Relaxed structures: SnSiTe3

In SnSiTe3, one Te atom in 18 (site 2 of 3) was replaced by As or Sb. All runs used one cell of 30 atoms, in which the atoms and the lattice relaxed.

SnSiTe3 (P-1), relaxed in PBEsol:
{"group": "P-1", "cell": {"a": 4.154, "b": 7.716, "c": 10.428, "alpha": 96.58, "beta": 101.37, "gamma": 90.01}, "sites": [["Si", "2i", 0.4227, 0.4716, 0.8456], ["Sn", "2i", 0.2436, 0.2162, 0.4842], ["Te", "2i", 0.1552, 0.5575, 0.3121], ["Te", "2i", 0.3399, 0.9523, 0.6845], ["Te", "2i", 0.4968, 0.7551, 0.9952]]}

As substituting for Te (site 2 of 3) in SnSiTe3 (P-1), 1 in 18, relaxed in PBEsol:
30
Lattice="0.8333 4.0813 -7.5893 -10.1241 -2.0098 0.1318 -0.9047 8.3365 7.6695" pbc="T T T"
Te -2.757 4.128 -4.177
Si -1.168 2.043 -3.975
Si -1.165 6.188 -3.958
Si -8.183 4.192 -3.452
Te -6.618 2.103 -3.251
Te -6.561 6.212 -3.257
Te 0.098 1.916 -1.804
Te 0.143 6.063 -1.813
Te 0.146 10.197 -1.794
Sn -4.66 0.16 -1.535
Sn -4.69 4.065 -1.513
Sn -4.799 8.302 -1.513
As -3.228 2.112 -0.364
Te -3.198 6.227 -0.261
Te -3.228 10.401 -0.243
Te -6.988 0.051 0.462
Te -7.011 4.139 0.486
Te -7.057 8.298 0.519
Sn -5.208 2.096 1.529
Sn -5.471 6.217 1.773
Sn -5.487 10.384 1.786
Te -10.34 0.232 1.989
Te -10.334 4.341 2.026
Te -10.376 8.477 2.084
Te -3.605 4.158 3.434
Te -3.628 8.294 3.474
Si -2.008 6.235 3.657
Si -8.994 4.204 4.165
Si -9.1 8.359 4.258
Te -7.459 6.324 4.446

As substituting for Te (site 2 of 3) in SnSiTe3 (P-1), 1 in 18, relaxed in r2SCAN:
30
Lattice="0.8642 4.1399 -7.9679 -10.5849 -2.0754 0.1093 -0.8599 8.2811 7.9664" pbc="T T T"
Te -9.937 4.143 -5.808
Te -2.754 4.157 -4.362
Si -1.151 6.212 -4.159
Si -1.164 2.074 -4.119
Si -8.575 4.151 -3.691
Te -7.002 2.066 -3.49
Te -6.961 6.186 -3.506
Te 0.188 2.074 -2
Te 0.2 6.215 -2.044
Sn -5.059 8.265 -1.652
Sn -5.013 0.101 -1.597
Sn -5.018 4.029 -1.598
As -3.548 2.064 -0.527
Te -3.451 6.178 -0.397
Te -3.45 10.361 -0.407
Te -7.138 0.019 0.528
Te -7.141 4.127 0.529
Te -7.167 8.283 0.495
Sn -5.32 2.071 1.518
Sn -5.539 10.347 1.747
Sn -5.553 6.215 1.758
Te -0.222 6.206 2.043
Te -10.806 8.269 2.198
Te -3.61 4.132 3.593
Te -3.601 8.276 3.632
Si -2.003 6.207 3.82
Si -9.415 4.123 4.256
Si -9.451 8.273 4.317
Te -7.838 6.224 4.509
Te -11.212 4.135 6.032

Sb substituting for Te (site 2 of 3) in SnSiTe3 (P-1), 1 in 18, relaxed in PBEsol:
30
Lattice="0.8474 4.1125 -7.6029 -10.1386 -2.0303 0.1458 -0.9077 8.3745 7.6719" pbc="T T T"
Te -2.752 4.156 -4.169
Si -1.165 2.057 -3.975
Si -1.165 6.227 -3.974
Si -8.183 4.193 -3.457
Te -6.618 2.108 -3.257
Te -6.58 6.235 -3.241
Te 0.119 1.948 -1.81
Te 0.154 6.11 -1.833
Te 0.156 10.278 -1.817
Sn -4.685 0.095 -1.545
Sn -4.705 4.141 -1.521
Sn -4.822 8.345 -1.529
Sb -3.041 2.116 -0.311
Te -3.21 6.288 -0.279
Te -3.24 10.423 -0.265
Te -6.988 0.043 0.471
Te -7.009 4.166 0.497
Te -7.055 8.341 0.521
Sn -5.281 2.102 1.61
Te -0.232 2.234 1.849
Sn -5.464 6.256 1.775
Sn -5.483 10.434 1.79
Te -10.359 4.337 2.028
Te -10.395 8.499 2.09
Te -3.615 4.18 3.454
Te -3.628 8.334 3.473
Si -2.017 6.264 3.649
Si -9.012 4.22 4.167
Si -9.097 8.402 4.25
Te -7.473 6.349 4.435

Sb substituting for Te (site 2 of 3) in SnSiTe3 (P-1), 1 in 18, relaxed in r2SCAN:
30
Lattice="0.8999 4.1625 -7.96 -10.5705 -2.0854 0.158 -0.8968 8.3288 7.96" pbc="T T T"
Te 0.633 6.227 -5.928
Te -2.74 4.174 -4.33
Si -1.146 2.079 -4.112
Si -1.145 6.243 -4.148
Si -8.552 4.169 -3.655
Te -6.974 2.085 -3.463
Te -6.946 6.22 -3.458
Te 0.224 2.108 -2.003
Te 0.222 6.266 -2.043
Sn -4.996 0.058 -1.582
Sn -4.997 4.106 -1.589
Sn -5.092 8.315 -1.618
Sb -3.303 2.08 -0.431
Te -3.456 6.255 -0.386
Te -3.466 10.386 -0.393
Te -7.127 0.03 0.534
Te -7.128 4.148 0.544
Te -7.175 8.328 0.53
Sn -5.372 2.087 1.63
Sn -5.551 6.247 1.776
Sn -5.554 10.412 1.773
Te -0.259 6.212 2.031
Te -0.255 10.38 2.072
Te -3.638 4.152 3.63
Te -3.619 8.315 3.64
Si -2.03 6.238 3.818
Si -9.421 4.152 4.286
Si -9.45 8.333 4.338
Te -7.847 6.268 4.521
Te -11.213 4.187 6.069
